Trigonal ScTaPd2Si2 from first principles

ScTaPd2Si2 was modelled from ScTaPd2Sn2 (R3m; itself made from ZrNiSn by substitution) by replacing Sn by Si.

PBE: plane-wave DFT (Quantum ESPRESSO), gave the structure
G0W0@PBEsol: many-body GW (VASP), at the PBE geometry
PET-OMat-S: machine-learned potential, relaxed for itself
r2SCAN: meta-GGA DFT (VASP), at the PBE geometry

Computing times, on virtual CPUs of a shared server
Method | k-points | One run
PBE (Quantum ESPRESSO) | 7×7×7 | 1.8 min on 6 CPUs
r2SCAN (VASP) | 7×7×7 | not given
G0W0@PBEsol (VASP) | 3×3×3 | not given
PET-OMat-S | n/a | under 1 s on 1 CPU
One run is the wall time to compute the 6-atom cell from scratch, at fixed geometry with those k-points, plus any analysis of its bands, orbitals and charges, which differs between methods.

The G0W0@PBEsol k-mesh misses a band edge, which was reached by a step of 0.28 eV along the PBE bands.

The crystal is trigonal (R3m). Its primitive cell in extended XYZ format, in Å:
6
Lattice="2.117 3.6668 0 -2.117 3.6668 0 0 -2.4445 6.9618" pbc="T T T"
Sc 0 2.445 3.478
Pd 0 4.889 4.405
Pd 0 2.445 0.816
Si 0 0 5.252
Si 0 4.889 1.73
Ta 0 4.889 6.946

Property | Method and value
Band gap (eV) | PBE gives 0.65, G0W0@PBEsol gives 0.86, r2SCAN gives 0.75
Formation energy (eV/atom) | PBE gives −0.577, PET-OMat-S gives −0.562
Volume per atom (Å³) | PBE gives 18.01, PET-OMat-S gives 18.03
Bulk modulus (GPa) | PET-OMat-S gives 140

In PBE the gap is indirect.

At 0 K, PET-OMat-S finds no imaginary vibration in a supercell of 24 atoms.